Relaxed structures from a DFT study of interstitial B in Dy2O3 (Ia-3)

They can include metastable forms and reference structures, such as a clean host or a free molecule. Learned potentials proposed many of the starting structures, and made any amorphous part.

A periodic cell (BDy64O96, charge +1), relaxed in r2SCAN:
161
Lattice="-10.5989 -10.5989 0 -10.5989 0 -10.5989 0 -10.5989 -10.5989" pbc="T T T"
O -12.085 -11.963 -20.166
O -14.836 -14.397 -19.86
O -17.225 -16.937 -19.784
Dy -12.909 -10.591 -18.582
Dy -13.588 -15.892 -18.55
Dy -15.864 -13.226 -18.239
Dy -10.537 -7.915 -18.215
O -17.216 -14.809 -17.424
O -14.516 -11.627 -17.395
O -16.941 -19.686 -17.276
O -14.856 -17.382 -17.274
O -11.654 -12.105 -17.28
O -9.223 -9.549 -17.35
O -19.439 -17.186 -17.248
O -14.386 -14.514 -16.958
O -12.107 -9.246 -16.972
Dy -21.036 -15.921 -16.012
Dy -10.64 -10.666 -15.968
Dy -7.943 -8.164 -15.984
Dy -13.255 -18.205 -15.899
Dy -15.887 -15.877 -15.907
Dy -10.601 -15.889 -15.892
Dy -18.507 -13.579 -15.913
Dy -13.267 -12.906 -15.894
Dy -5.325 -10.592 -15.89
B -10.399 -7.743 -15.065
O -14.431 -19.823 -14.856
O -17.381 -17.238 -14.858
O -12.094 -14.514 -14.858
O -14.411 -9.24 -14.865
O -9.099 -11.899 -14.846
O -11.649 -17.386 -14.538
O -16.933 -14.397 -14.523
O -14.857 -12.095 -14.519
O -9.893 -8.922 -14.477
O -11.544 -7.189 -14.455
O -14.53 -16.94 -14.408
O -19.795 -14.87 -14.435
O -9.223 -14.816 -14.4
O -11.976 -11.636 -14.411
O -6.77 -9.499 -14.421
Dy -15.911 -18.539 -13.6
Dy -10.609 -13.237 -13.583
Dy -12.915 -15.891 -13.259
Dy -2.984 -10.595 -13.264
Dy -18.209 -15.898 -13.244
Dy -13.595 -10.605 -13.238
Dy -8.279 -10.607 -13.209
Dy -12.902 -5.297 -13.225
Dy -10.601 -18.549 -12.93
Dy -15.901 -13.25 -12.899
Dy -5.289 -13.241 -12.917
Dy -10.64 -7.992 -12.499
O -11.97 -20.154 -12.107
O -9.225 -16.944 -12.143
O -14.532 -14.856 -12.089
O -17.274 -11.643 -12.09
O -6.681 -11.624 -12.131
O -11.662 -14.382 -11.985
O -20.154 -12.112 -11.977
O -9.55 -12.091 -11.961
O -12.013 -9.624 -11.97
O -14.867 -9.105 -11.965
O -4.256 -9.102 -11.984
O -6.34 -6.794 -11.965
O -9.221 -6.327 -12.025
O -11.634 -3.812 -11.973
O -12.103 -17.268 -11.672
O -6.771 -14.519 -11.651
O -3.804 -11.965 -11.655
O -17.398 -14.525 -11.636
O -14.408 -11.972 -11.635
O -9.085 -9.257 -11.579
O -12.13 -6.661 -11.575
Dy -7.946 -18.208 -10.641
Dy -15.889 -15.891 -10.595
Dy -10.602 -15.903 -10.634
Dy -13.258 -13.596 -10.597
Dy -18.544 -12.9 -10.598
Dy -7.94 -12.905 -10.608
Dy -15.916 -10.607 -10.593
Dy -5.288 -10.588 -10.608
Dy -2.638 -8.283 -10.616
Dy -7.907 -7.583 -10.555
Dy -15.863 -5.308 -10.637
Dy -13.234 -2.971 -10.606
Dy -10.617 -10.674 -10.522
Dy -13.306 -8.332 -10.528
Dy -10.582 -5.25 -10.548
O -9.142 -14.488 -9.639
O -17.405 -9.22 -9.557
O -6.78 -9.224 -9.551
O -3.795 -6.672 -9.553
O -12.112 -11.993 -9.514
O -14.401 -6.672 -9.543
O -9.092 -3.915 -9.53
O -9.55 -17.388 -9.312
O -14.851 -14.407 -9.213
O -16.946 -12.093 -9.214
O -6.337 -12.088 -9.249
O -11.641 -9.114 -9.196
O -1.028 -9.087 -9.23
O -9.558 -6.794 -9.216
O -11.97 -14.874 -9.11
O -9.218 -11.67 -9.074
O -14.545 -9.566 -9.072
O -3.922 -9.552 -9.121
O -6.665 -6.338 -9.085
O -11.967 -4.228 -9.093
O -9.226 -1.028 -9.1
Dy -10.605 -13.275 -8.287
Dy -5.293 -7.953 -8.297
Dy -15.916 -7.936 -8.29
Dy -10.588 -2.636 -8.292
Dy -8.175 -15.807 -8.093
Dy -2.974 -5.3 -7.951
Dy -18.206 -10.586 -7.945
Dy -12.92 -10.613 -7.907
Dy -7.599 -10.599 -7.947
Dy -8.285 -5.295 -7.922
Dy -10.596 -7.949 -7.588
Dy -5.297 -2.647 -7.596
O -14.53 -11.654 -6.76
O -9.22 -9.559 -6.793
O -11.973 -6.338 -6.795
O -1.341 -6.349 -6.763
O -6.671 -4.248 -6.776
O -9.491 -14.388 -6.707
O -11.648 -12.118 -6.658
O -6.338 -9.098 -6.671
O -4.259 -6.801 -6.683
O -9.549 -3.784 -6.663
O -6.778 -11.964 -6.363
O -12.094 -9.233 -6.326
O -9.099 -6.663 -6.33
O -3.798 -3.94 -6.347
O -6.801 -1.363 -6.344
Dy -2.71 -7.66 -5.37
Dy -13.235 -12.945 -5.288
Dy -10.594 -10.613 -5.297
Dy -5.307 -10.607 -5.3
Dy -7.946 -8.29 -5.296
Dy -5.29 -5.29 -5.296
Dy -7.947 -2.973 -5.293
O -9.093 -11.984 -4.265
O -6.772 -6.667 -4.264
O -1.448 -4.042 -4.272
O -9.554 -9.114 -3.937
O -6.334 -3.795 -3.93
O -4.253 -1.496 -3.93
O -11.966 -11.691 -3.797
O -6.671 -9.551 -3.8
O -3.852 -6.369 -3.831
Dy -10.573 -13.283 -3.009
Dy -5.291 -7.952 -3.003
Dy -8.292 -10.609 -2.657
Dy -7.603 -5.295 -2.663
O -3.886 -4.25 -1.549
O -6.326 -6.781 -1.408
O -9.1 -9.23 -1.069
Dy -10.59 -10.587 -0.015

A periodic cell (BDy64O96, charge -1), relaxed in r2SCAN:
161
Lattice="-10.5989 -10.5989 0 -10.5989 0 -10.5989 0 -10.5989 -10.5989" pbc="T T T"
O -12.096 -11.966 -20.199
O -14.864 -14.397 -19.819
O -17.258 -16.935 -19.689
Dy -13.58 -15.877 -18.545
Dy -12.861 -10.625 -18.536
B -9.74 -10.822 -18.378
Dy -10.653 -7.985 -18.27
Dy -15.918 -13.242 -18.203
O -9.105 -9.531 -17.746
O -17.298 -14.859 -17.385
O -14.588 -11.637 -17.387
O -14.845 -17.394 -17.269
O -16.836 -19.698 -17.241
O -11.913 -12.333 -17.205
O -19.708 -17.311 -16.954
O -14.466 -14.561 -16.936
O -12.093 -9.243 -16.92
Dy -10.6 -10.795 -16.057
Dy -13.249 -18.203 -15.892
Dy -15.93 -15.928 -15.913
Dy -10.61 -15.905 -15.887
Dy -18.557 -13.593 -15.893
Dy -7.927 -8.305 -15.932
Dy -10.587 -5.322 -15.903
Dy -13.364 -12.986 -15.825
O -17.437 -17.301 -14.858
O -14.415 -9.221 -14.86
O -14.359 -19.82 -14.809
O -12.121 -14.566 -14.822
O -9.108 -12.006 -14.812
O -9.537 -9.135 -14.634
O -11.667 -17.404 -14.515
O -16.939 -14.411 -14.521
O -14.928 -12.05 -14.489
O -11.643 -6.796 -14.534
O -14.556 -16.949 -14.399
O -19.822 -14.854 -14.395
O -9.232 -14.856 -14.412
O -11.988 -11.693 -14.417
O -6.656 -9.567 -14.415
Dy -15.913 -18.558 -13.588
Dy -10.613 -13.261 -13.587
Dy -13.57 -10.593 -13.28
Dy -8.298 -10.611 -13.286
Dy -18.209 -15.895 -13.245
Dy -12.938 -15.906 -13.238
Dy -2.975 -10.614 -13.215
Dy -12.894 -5.302 -13.244
Dy -10.573 -7.96 -12.956
Dy -10.607 -18.529 -12.897
Dy -5.299 -13.257 -12.912
Dy -15.916 -13.232 -12.891
O -11.99 -20.117 -12.108
O -9.222 -16.926 -12.093
O -14.554 -14.846 -12.088
O -6.68 -11.653 -12.11
O -17.268 -11.616 -12.078
O -11.949 -9.545 -12.116
O -9.222 -6.341 -12.102
O -11.657 -14.407 -11.964
O -9.565 -12.1 -11.97
O -14.816 -9.088 -11.979
O -4.31 -9.136 -11.988
O -6.341 -6.779 -11.97
O -11.64 -3.801 -11.969
O -20.168 -12.063 -11.922
O -14.371 -11.97 -11.664
O -9.095 -9.224 -11.682
O -12.054 -6.665 -11.652
O -12.111 -17.25 -11.646
O -17.436 -14.49 -11.631
O -6.792 -14.527 -11.644
O -3.813 -11.984 -11.629
Dy -7.93 -18.217 -10.589
Dy -10.598 -15.904 -10.604
Dy -13.243 -13.594 -10.601
Dy -7.954 -12.908 -10.613
Dy -18.537 -12.848 -10.585
Dy -15.841 -10.58 -10.621
Dy -10.588 -10.599 -10.617
Dy -5.308 -10.615 -10.589
Dy -13.208 -8.273 -10.613
Dy -2.734 -8.248 -10.637
Dy -7.959 -7.602 -10.605
Dy -5.329 -5.272 -10.578
Dy -10.589 -5.25 -10.577
Dy -13.233 -2.999 -10.578
Dy -0.059 -10.497 -10.531
O -9.098 -14.529 -9.554
O -12.083 -11.975 -9.56
O -17.292 -9.205 -9.585
O -6.818 -9.226 -9.558
O -14.377 -6.661 -9.562
O -3.848 -6.653 -9.558
O -9.099 -3.822 -9.517
O -1.193 -8.939 -9.306
O -9.553 -17.394 -9.24
O -14.823 -14.418 -9.218
O -16.842 -12.136 -9.227
O -6.37 -12.103 -9.226
O -11.614 -9.099 -9.237
O -9.555 -6.768 -9.229
O -11.964 -14.858 -9.097
O -9.23 -11.641 -9.112
O -14.478 -9.553 -9.109
O -3.955 -9.559 -9.102
O -6.69 -6.344 -9.111
O -11.977 -4.265 -9.099
O -9.072 -0.671 -9.14
Dy -10.588 -13.254 -8.296
Dy -5.313 -7.957 -8.287
Dy -15.851 -7.934 -8.314
Dy -10.582 -2.519 -8.158
Dy -7.622 -10.596 -7.95
Dy -2.98 -5.328 -7.952
Dy -8.304 -15.917 -7.948
Dy -17.897 -10.667 -7.882
Dy -12.873 -10.598 -7.949
Dy -8.308 -5.279 -7.948
Dy -10.595 -7.939 -7.607
Dy -5.224 -2.693 -7.569
O -14.462 -11.648 -6.785
O -9.234 -9.553 -6.79
O -11.976 -6.353 -6.789
O -1.369 -6.353 -6.796
O -6.663 -4.261 -6.811
O -9.56 -14.415 -6.67
O -11.606 -12.096 -6.665
O -6.371 -9.092 -6.67
O -4.258 -6.803 -6.671
O -9.58 -3.874 -6.662
O -6.832 -11.97 -6.344
O -12.087 -9.224 -6.338
O -9.107 -6.681 -6.345
O -3.763 -3.95 -6.331
O -6.61 -1.415 -6.256
Dy -7.988 -2.948 -5.36
Dy -13.201 -12.919 -5.288
Dy -10.587 -10.594 -5.286
Dy -5.32 -10.589 -5.306
Dy -7.957 -8.284 -5.289
Dy -2.643 -7.623 -5.305
Dy -5.305 -5.297 -5.289
Dy -15.808 -10.607 -5.245
O -6.792 -6.666 -4.256
O -9.091 -11.966 -4.225
O -1.466 -3.933 -4.244
O -9.565 -9.092 -3.919
O -6.352 -3.792 -3.941
O -4.2 -1.517 -3.909
O -11.949 -11.647 -3.79
O -6.688 -9.535 -3.786
O -3.922 -6.342 -3.802
Dy -10.581 -13.239 -2.963
Dy -5.296 -7.942 -2.988
Dy -7.607 -5.284 -2.661
Dy -8.307 -10.572 -2.619
O -3.923 -4.261 -1.499
O -6.341 -6.791 -1.371
O -9.117 -9.187 -1.045
Dy -5.293 -5.294 -0.004

A periodic cell (BDy64O96, atomic moments summing to 0.6 μB), relaxed in r2SCAN:
161
Lattice="-10.5989 -10.5989 0 -10.5989 0 -10.5989 0 -10.5989 -10.5989" pbc="T T T"
O -12.075 -11.945 -20.159
O -14.851 -14.394 -19.825
O -17.26 -16.937 -19.694
B -9.739 -10.354 -18.75
Dy -12.882 -10.55 -18.57
Dy -13.586 -15.881 -18.545
Dy -10.63 -8.008 -18.341
Dy -15.909 -13.238 -18.211
O -9.144 -9.936 -17.45
O -17.283 -14.852 -17.391
O -14.535 -11.632 -17.403
O -16.866 -19.674 -17.26
O -14.835 -17.38 -17.277
O -11.72 -12.172 -17.215
O -19.706 -17.371 -16.991
O -14.43 -14.532 -16.941
O -12.069 -9.224 -16.92
Dy -13.243 -18.2 -15.897
Dy -15.916 -15.907 -15.916
Dy -18.558 -13.589 -15.898
Dy -13.301 -12.927 -15.886
Dy -10.664 -10.66 -15.873
Dy -7.925 -8.316 -15.905
Dy -10.588 -5.337 -15.915
O -17.434 -17.296 -14.873
O -12.099 -14.53 -14.862
O -14.402 -9.22 -14.868
O -14.371 -19.821 -14.832
O -9.111 -11.99 -14.849
O -9.555 -9.115 -14.583
O -11.658 -17.383 -14.534
O -16.945 -14.412 -14.53
O -14.884 -12.075 -14.523
O -11.639 -6.798 -14.531
O -14.55 -16.944 -14.41
O -19.823 -14.853 -14.399
O -9.217 -14.862 -14.403
O -11.985 -11.669 -14.383
O -6.665 -9.566 -14.416
Dy -15.911 -18.553 -13.6
Dy -10.597 -13.268 -13.593
Dy -18.211 -15.895 -13.256
Dy -12.938 -15.876 -13.267
Dy -13.583 -10.586 -13.27
Dy -8.29 -10.616 -13.265
Dy -12.892 -5.294 -13.252
Dy -2.975 -10.603 -13.219
Dy -10.61 -18.521 -12.916
Dy -5.294 -13.256 -12.906
Dy -15.908 -13.236 -12.919
Dy -10.585 -7.95 -12.927
O -11.994 -20.094 -12.092
O -9.225 -16.935 -12.092
O -14.558 -14.842 -12.1
O -6.684 -11.661 -12.113
O -17.261 -11.632 -12.085
O -11.954 -9.549 -12.111
O -9.224 -6.337 -12.101
O -11.663 -14.388 -11.984
O -9.559 -12.099 -11.978
O -14.812 -9.087 -11.985
O -4.334 -9.145 -12.009
O -6.344 -6.778 -11.978
O -11.642 -3.799 -11.96
O -20.151 -12.051 -11.86
O -12.121 -17.22 -11.684
O -14.373 -11.973 -11.68
O -9.094 -9.225 -11.675
O -12.066 -6.666 -11.651
O -17.444 -14.488 -11.644
O -6.788 -14.531 -11.641
O -3.81 -11.972 -11.63
Dy -2.779 -8.19 -10.684
Dy -7.964 -18.231 -10.567
Dy -10.606 -15.886 -10.617
Dy -13.248 -13.591 -10.604
Dy -18.527 -12.895 -10.584
Dy -7.955 -12.914 -10.606
Dy -15.824 -10.587 -10.65
Dy -10.587 -10.601 -10.609
Dy -5.323 -10.605 -10.592
Dy -13.208 -8.281 -10.607
Dy -7.957 -7.602 -10.602
Dy -10.588 -5.281 -10.6
Dy -5.334 -5.265 -10.588
Dy -13.242 -2.972 -10.595
Dy -10.649 -21.008 -10.5
O -9.105 -14.52 -9.555
O -12.088 -11.973 -9.561
O -17.252 -9.202 -9.61
O -6.835 -9.225 -9.554
O -14.371 -6.657 -9.564
O -3.876 -6.628 -9.562
O -9.119 -3.865 -9.533
O -1.336 -8.844 -9.302
O -9.567 -17.342 -9.25
O -14.843 -14.4 -9.228
O -16.86 -12.112 -9.245
O -6.368 -12.103 -9.228
O -11.613 -9.099 -9.234
O -9.559 -6.774 -9.229
O -11.973 -14.85 -9.112
O -9.233 -11.646 -9.109
O -14.482 -9.554 -9.11
O -3.998 -9.555 -9.109
O -6.701 -6.331 -9.114
O -11.973 -4.251 -9.099
O -9.155 -0.997 -8.726
Dy -10.595 -13.257 -8.293
Dy -15.836 -7.908 -8.324
Dy -5.327 -7.95 -8.292
Dy -10.659 -2.665 -8.231
Dy -8.301 -15.913 -7.955
Dy -17.855 -10.588 -7.963
Dy -12.876 -10.597 -7.95
Dy -2.983 -5.319 -7.957
Dy -7.623 -10.601 -7.948
Dy -8.301 -5.284 -7.948
Dy -10.588 -7.944 -7.605
Dy -5.24 -2.684 -7.576
O -14.483 -11.642 -6.787
O -9.23 -9.555 -6.786
O -11.964 -6.338 -6.801
O -1.374 -6.341 -6.807
O -6.661 -4.262 -6.799
O -9.553 -14.43 -6.672
O -11.617 -12.096 -6.664
O -6.365 -9.097 -6.67
O -4.259 -6.802 -6.678
O -9.558 -3.809 -6.657
O -6.808 -11.97 -6.341
O -12.084 -9.22 -6.339
O -9.095 -6.669 -6.346
O -3.773 -3.941 -6.336
O -6.683 -1.397 -6.303
Dy -13.205 -12.921 -5.286
Dy -15.829 -10.617 -5.253
Dy -10.589 -10.596 -5.285
Dy -5.306 -10.585 -5.31
Dy -7.951 -8.29 -5.288
Dy -2.637 -7.602 -5.316
Dy -10.595 -5.302 -5.292
Dy -5.291 -5.309 -5.293
Dy -7.933 -2.983 -5.302
O -6.788 -6.672 -4.254
O -9.094 -11.97 -4.213
O -1.455 -3.932 -4.246
O -9.562 -9.094 -3.924
O -6.337 -3.805 -3.929
O -4.215 -1.51 -3.913
O -11.951 -11.649 -3.782
O -6.675 -9.549 -3.789
O -3.916 -6.341 -3.802
Dy -5.297 -7.942 -2.991
Dy -10.578 -13.234 -2.948
Dy -8.301 -10.579 -2.615
Dy -7.601 -5.307 -2.643
O -3.915 -4.253 -1.494
O -6.343 -6.803 -1.363
O -9.116 -9.19 -1.067
Dy -5.298 -5.296 -0.008

A periodic cell (BDy64O96, charge +2, atomic moments summing to 0.6 μB), relaxed in r2SCAN:
161
Lattice="-10.5989 -10.5989 0 -10.5989 0 -10.5989 0 -10.5989 -10.5989" pbc="T T T"
Dy -21.186 -21.192 -21.183
O -12.091 -11.956 -20.125
O -17.226 -16.897 -19.801
O -14.838 -14.397 -19.828
Dy -13.582 -15.9 -18.523
Dy -12.918 -10.602 -18.542
Dy -15.868 -13.227 -18.208
Dy -10.612 -7.974 -18.229
O -17.246 -14.793 -17.414
O -14.513 -11.632 -17.37
O -9.18 -9.53 -17.368
O -16.819 -19.813 -17.295
O -14.835 -17.398 -17.26
O -11.646 -12.101 -17.257
O -14.402 -14.527 -16.932
O -12.061 -9.228 -16.918
O -9.668 -7.052 -16.152
Dy -18.322 -18.871 -16.027
Dy -10.604 -10.693 -15.961
Dy -13.252 -18.215 -15.879
Dy -15.922 -15.92 -15.92
Dy -10.601 -15.897 -15.872
Dy -18.529 -13.586 -15.891
Dy -13.265 -12.924 -15.872
Dy -15.913 -10.614 -15.877
B -10.338 -7.68 -15.144
O -14.405 -9.242 -14.856
O -14.418 -19.836 -14.823
O -17.395 -17.276 -14.817
O -12.089 -14.518 -14.826
O -9.081 -11.898 -14.822
O -9.814 -8.83 -14.576
O -11.446 -7.061 -14.571
O -11.646 -17.393 -14.507
O -16.977 -14.414 -14.524
O -14.852 -12.107 -14.508
O -14.537 -16.949 -14.392
O -19.886 -14.861 -14.436
O -9.219 -14.827 -14.373
O -11.951 -11.626 -14.402
O -6.733 -9.528 -14.437
Dy -15.894 -18.537 -13.566
Dy -10.601 -13.249 -13.559
Dy -18.242 -15.904 -13.247
Dy -12.914 -15.901 -13.239
Dy -13.595 -10.617 -13.231
Dy -8.244 -10.622 -13.189
Dy -2.98 -10.593 -13.224
Dy -12.942 -5.27 -13.16
Dy -10.596 -18.547 -12.894
Dy -15.91 -13.263 -12.9
Dy -5.289 -13.241 -12.89
Dy -10.644 -7.984 -12.56
O -11.967 -20.15 -12.07
O -9.221 -16.946 -12.064
O -14.533 -14.857 -12.083
O -17.271 -11.653 -12.079
O -6.67 -11.621 -12.105
O -9.531 -12.089 -11.952
O -11.999 -9.611 -11.995
O -14.853 -9.115 -11.958
O -4.256 -9.097 -11.952
O -6.364 -6.793 -11.96
O -9.245 -6.335 -12.029
O -11.642 -14.398 -11.949
O -20.154 -12.095 -11.945
O -11.641 -3.804 -11.934
O -12.093 -17.269 -11.625
O -17.419 -14.535 -11.647
O -6.766 -14.518 -11.636
O -14.404 -11.982 -11.633
O -3.805 -11.963 -11.621
O -9.097 -9.243 -11.624
O -12.128 -6.672 -11.604
Dy -7.933 -18.207 -10.599
Dy -10.604 -15.903 -10.584
Dy -13.262 -13.598 -10.59
Dy -18.539 -12.911 -10.584
Dy -7.927 -12.908 -10.587
Dy -15.902 -10.61 -10.585
Dy -5.285 -10.589 -10.574
Dy -2.654 -8.282 -10.592
Dy -7.922 -7.587 -10.552
Dy -15.854 -5.304 -10.621
Dy -5.313 -5.294 -10.601
Dy -13.238 -2.962 -10.562
Dy -10.607 -10.66 -10.53
Dy -13.301 -8.331 -10.522
Dy -10.59 -5.26 -10.527
O -9.094 -14.514 -9.59
O -3.823 -6.677 -9.554
O -12.092 -11.995 -9.516
O -17.39 -9.221 -9.548
O -6.798 -9.227 -9.542
O -14.393 -6.672 -9.532
O -9.096 -3.924 -9.52
O -14.863 -14.409 -9.219
O -16.936 -12.107 -9.213
O -6.334 -12.086 -9.224
O -11.634 -9.12 -9.196
O -1.043 -9.091 -9.198
O -9.559 -6.795 -9.197
O -9.514 -17.354 -9.13
O -11.97 -14.864 -9.083
O -9.216 -11.668 -9.074
O -14.53 -9.57 -9.068
O -3.924 -9.552 -9.085
O -6.679 -6.338 -9.085
O -11.966 -4.232 -9.067
O -9.224 -1.041 -9.083
Dy -10.596 -13.262 -8.296
Dy -5.316 -7.953 -8.288
Dy -15.923 -7.919 -8.27
Dy -10.581 -2.648 -8.27
Dy -8.124 -15.825 -8.072
Dy -18.18 -10.62 -7.952
Dy -3.014 -5.301 -7.968
Dy -12.911 -10.613 -7.911
Dy -7.605 -10.598 -7.926
Dy -8.286 -5.3 -7.907
Dy -10.598 -7.954 -7.575
Dy -5.298 -2.663 -7.593
O -14.512 -11.674 -6.76
O -9.221 -9.558 -6.772
O -11.965 -6.347 -6.771
O -1.396 -6.341 -6.791
O -6.661 -4.263 -6.756
O -9.504 -14.489 -6.717
O -6.338 -9.106 -6.655
O -4.281 -6.804 -6.67
O -11.618 -12.152 -6.636
O -9.546 -3.788 -6.641
O -6.793 -11.967 -6.333
O -12.095 -9.251 -6.316
O -9.098 -6.668 -6.313
O -3.783 -3.941 -6.331
O -6.789 -1.395 -6.329
Dy -10.723 -15.659 -5.392
Dy -2.748 -7.653 -5.365
Dy -13.265 -12.901 -5.274
Dy -10.585 -10.606 -5.276
Dy -7.942 -8.289 -5.278
Dy -5.292 -5.285 -5.275
Dy -7.938 -2.989 -5.275
Dy -5.277 -0.048 -5.273
O -9.095 -11.986 -4.23
O -6.764 -6.667 -4.237
O -1.556 -3.959 -4.19
O -9.549 -9.108 -3.909
O -6.327 -3.801 -3.906
O -4.239 -1.508 -3.893
O -11.965 -11.662 -3.777
O -6.666 -9.552 -3.779
O -3.83 -6.379 -3.81
Dy -5.293 -7.962 -2.98
Dy -10.592 -13.229 -2.944
Dy -8.284 -10.596 -2.631
Dy -7.602 -5.299 -2.631
O -3.895 -4.237 -1.511
O -6.329 -6.798 -1.383
O -9.101 -9.225 -1.025

A periodic cell (BDy32O48, charge -1), relaxed in r2SCAN:
81
Lattice="0 0 -10.5989 0 10.5989 0 10.5989 0 0" pbc="T T T"
Dy 2.642 2.941 -10.576
Dy 5.336 5.263 -10.565
Dy 7.921 7.596 -10.591
O 1.498 6.674 -9.573
O 9.083 9.225 -9.573
O 3.803 1.323 -9.549
O 6.825 3.894 -9.536
O 1.022 3.828 -9.274
O 4.21 9.06 -9.277
O 9.513 1.508 -9.248
O 6.341 6.769 -9.218
O 6.658 1.022 -9.147
O 3.931 4.217 -9.078
O 9.246 6.322 -9.146
O 1.353 9.535 -9.141
Dy 5.301 2.614 -8.293
Dy 10.586 7.939 -8.329
Dy 2.293 5.291 -7.979
Dy 7.619 5.291 -7.968
Dy 2.961 10.559 -7.984
Dy 8.267 10.595 -7.98
Dy 10.58 2.665 -7.657
Dy 5.254 7.923 -7.645
O 1.356 1.05 -6.854
O 6.613 9.556 -6.851
O 9.195 4.229 -6.827
O 3.904 6.331 -6.803
O 4.229 1.472 -6.692
O 6.336 3.79 -6.685
O 1.035 6.79 -6.697
O 9.531 9.093 -6.722
O 9.084 1.372 -6.386
O 1.461 3.915 -6.425
O 6.762 6.669 -6.391
O 3.754 9.19 -6.358
Dy 10.544 5.319 -5.356
Dy 10.59 10.598 -5.358
Dy 2.626 2.343 -5.325
Dy 7.943 2.98 -5.318
Dy 5.286 5.285 -5.32
Dy 2.612 7.599 -5.309
Dy 7.898 8.308 -5.347
Dy 5.255 10.58 -5.319
O 6.769 1.354 -4.297
O 3.889 3.854 -4.284
O 8.923 6.698 -4.262
O 1.461 9.239 -4.276
O 1.034 1.492 -3.973
O 9.538 3.815 -3.959
O 6.303 9.096 -3.952
O 4.227 6.768 -3.917
O 9.137 9.663 -3.924
O 3.909 1.026 -3.833
O 6.661 4.23 -3.821
B 1.237 6.257 -3.507
Dy 5.314 2.598 -3.025
Dy 10.41 8.087 -2.942
Dy 7.574 0.002 -2.675
Dy 8.26 5.297 -2.672
Dy 2.278 10.596 -2.678
Dy 3.169 5.184 -2.544
Dy 0.021 2.654 -2.346
Dy 5.299 7.918 -2.308
O 1.494 6.664 -2.24
O 9.215 1.046 -1.535
O 1.455 4.104 -1.48
O 6.655 6.3 -1.494
O 3.909 9.533 -1.548
O 6.346 1.46 -1.389
O 9.426 6.824 -1.386
O 0.984 9.235 -1.382
O 4.331 3.689 -1.312
O 1.494 1.36 -1.052
O 9.142 3.933 -1.074
O 6.78 9.206 -1.067
O 3.946 6.66 -0.949
Dy 0.092 5.365 -0.161
Dy 2.589 8.24 -0.13
Dy 10.586 0.025 -0.013
Dy 7.955 2.313 -0.041
Dy 5.273 10.566 -0.021

A periodic cell (BDy32O48, charge +3), relaxed in HSE06:
81
Lattice="0 0 -10.5989 0 10.5989 0 10.5989 0 0" pbc="T T T"
Dy 7.913 2.286 -10.589
Dy 2.692 3.006 -10.576
Dy 10.591 5.329 -10.556
Dy 7.942 7.633 -10.581
Dy 0.005 10.559 -10.572
O 3.821 1.375 -9.574
O 6.802 3.928 -9.587
O 1.534 6.689 -9.582
O 9.108 9.229 -9.536
O 6.337 6.795 -9.251
O 9.563 1.501 -9.23
O 4.273 9.093 -9.244
O 6.691 1.032 -9.109
O 1.116 3.851 -9.076
O 3.957 4.275 -9.123
O 9.24 6.358 -9.075
O 1.387 9.549 -9.098
Dy 5.327 2.65 -8.335
Dy 0.008 7.968 -8.318
Dy 2.399 5.428 -8.08
Dy 7.592 5.303 -7.983
Dy 3.016 10.589 -7.978
Dy 8.277 10.583 -7.956
Dy 10.551 2.608 -7.644
Dy 5.319 7.949 -7.622
O 1.425 1.093 -6.794
O 9.209 4.255 -6.807
O 3.952 6.341 -6.781
O 6.688 9.546 -6.793
O 4.353 1.461 -6.715
O 6.323 3.8 -6.687
O 1.099 6.754 -6.724
O 9.587 9.056 -6.662
O 6.835 6.674 -6.356
O 3.806 9.223 -6.357
O 9.125 1.35 -6.336
O 1.041 3.623 -5.646
Dy 2.883 2.249 -5.355
Dy 7.864 2.947 -5.382
Dy 10.443 5.575 -5.414
Dy 0.009 10.512 -5.38
Dy 5.348 5.337 -5.289
Dy 2.681 7.622 -5.288
Dy 7.924 8.305 -5.288
Dy 5.324 10.544 -5.304
B 0.352 2.993 -4.636
O 6.78 1.356 -4.271
O 3.839 3.935 -4.318
O 9.032 6.67 -4.187
O 1.53 9.304 -4.236
O 0.859 1.841 -4.064
O 9.838 3.589 -4.069
O 1.311 6.369 -3.85
O 4.245 6.792 -3.926
O 6.351 9.09 -3.924
O 3.882 1.06 -3.823
O 6.781 4.219 -3.814
O 9.26 9.572 -3.821
Dy 5.331 2.657 -2.987
Dy 0.004 7.979 -2.948
Dy 2.956 5.296 -2.675
Dy 7.618 10.593 -2.654
Dy 8.252 5.346 -2.57
Dy 2.368 10.562 -2.587
Dy 5.303 7.944 -2.316
Dy 10.579 2.631 -2.045
O 6.688 6.349 -1.513
O 3.937 9.563 -1.519
O 9.221 1.012 -1.45
O 6.345 1.495 -1.386
O 4.239 3.804 -1.405
O 1.366 4.265 -1.421
O 1.069 9.109 -1.362
O 9.569 6.805 -1.334
O 1.508 1.371 -1.057
O 3.795 6.663 -1.074
O 6.803 9.223 -1.056
O 9.099 3.933 -1.042
Dy 5.306 5.302 -0.035
Dy 2.687 8.295 -0.016
Dy 5.323 10.59 -0.003
